Relaxed structures: TaAlN

In TaAlN, every Ta atom was replaced by Nb or W. Each began in the structure of TaAlN, and the atoms and the lattice relaxed within its symmetry.

WAlN (P4/nmm), held on the lattice of TaAlN, relaxed in PBE (VASP):
{"group": "P4/nmm", "origin": 2, "cell": {"a": 2.949, "c": 9.217}, "sites": [["Al", "2c", 0.25, 0.25, 0.1158], ["N", "2c", 0.25, 0.25, 0.4155], ["W", "2c", 0.25, 0.25, 0.6557]]}
